Relaxed structures: Ti5CN4

In Ti5CN4, every Ti atom was replaced by V, Zr or Hf. Each began in the structure of Ti5CN4, and the atoms and the lattice relaxed within its symmetry.

Hf5CN4 (I4/m), held on the lattice of Ti5CN4, relaxed in PBE (Quantum ESPRESSO):
{"group": "I4/m", "cell": {"a": 6.742, "c": 4.266}, "sites": [["C", "2a", 0, 0, 0], ["Hf", "2b", 0, 0, 0.5], ["Hf", "8h", 0.0993, 0.7006, 0], ["N", "8h", 0.1004, 0.7, 0.5]]}
